Relaxed structures: CsAlO2

In strained CsAlO2, one Al atom in 8 was replaced by Si, Ge or Hg. All runs used one cell of 32 atoms, in which the atoms and the lattice normal to the strained plane relaxed.

CsAlO2 (I41/amd), under -1% of biaxial strain in the (001) plane, relaxed in PBEsol (Quantum ESPRESSO):
{"group": "I4_1/amd", "origin": 2, "cell": {"a": 5.685, "c": 8.231}, "sites": [["Al", "4b", 0, 0.25, 0.375], ["Cs", "4a", 0, 0.25, 0.875], ["O", "8d", 0, 0, 0.5]]}

Si substituting for Al in CsAlO2 (I41/amd), under -1% of biaxial strain in the (001) plane, 1 in 8, spin-polarized, relaxed in PBEsol (Quantum ESPRESSO):
{"group": "I-42m", "cell": {"a": 8.039, "c": 16.38}, "sites": [["Al", "2a", 0, 0, 0], ["Al", "4d", 0, 0.5, 0.25], ["Al", "8i", 0.2459, 0.2459, 0.624], ["Cs", "4c", 0, 0.5, 0], ["Cs", "4e", 0, 0, 0.251], ["Cs", "8i", 0.2457, 0.2457, 0.8732], ["O", "8i", 0.1184, 0.1184, 0.5577], ["O", "8i", 0.1281, 0.1281, 0.0617], ["O", "16j", 0.1125, 0.3639, 0.6859], ["Si", "2b", 0, 0, 0.5]]}

Ge substituting for Al in CsAlO2 (I41/amd), under -1% of biaxial strain in the (001) plane, 1 in 8, relaxed in PBEsol (Quantum ESPRESSO):
{"group": "I-42m", "cell": {"a": 8.039, "c": 16.825}, "sites": [["Al", "2a", 0, 0, 0], ["Al", "4d", 0, 0.5, 0.25], ["Al", "8i", 0.2416, 0.2416, 0.1282], ["Cs", "4c", 0, 0.5, 0], ["Cs", "4e", 0, 0, 0.2624], ["Cs", "8i", 0.2372, 0.2372, 0.8727], ["Ge", "2b", 0, 0, 0.5], ["O", "8i", 0.1252, 0.1252, 0.0604], ["O", "8i", 0.1257, 0.1257, 0.5719], ["O", "16j", 0.1092, 0.3598, 0.189]]}

Hg substituting for Al in CsAlO2 (I41/amd), under -1% of biaxial strain in the (001) plane, 1 in 8, spin-polarized, relaxed in PBEsol (Quantum ESPRESSO):
{"group": "I-4", "cell": {"a": 8.039, "c": 17.005}, "sites": [["Al", "2a", 0, 0, 0], ["Al", "2c", 0, 0.5, 0.25], ["Al", "2d", 0, 0.5, 0.75], ["Al", "8g", 0.2314, 0.2429, 0.1317], ["Cs", "4e", 0, 0, 0.2625], ["Cs", "4f", 0, 0.5, 0.0087], ["Cs", "8g", 0.2274, 0.2494, 0.8728], ["Hg", "2b", 0, 0, 0.5], ["O", "8g", 0.076, 0.3334, 0.1922], ["O", "8g", 0.0784, 0.8229, 0.4109], ["O", "8g", 0.1157, 0.8616, 0.9404], ["O", "8g", 0.1259, 0.628, 0.8105]]}
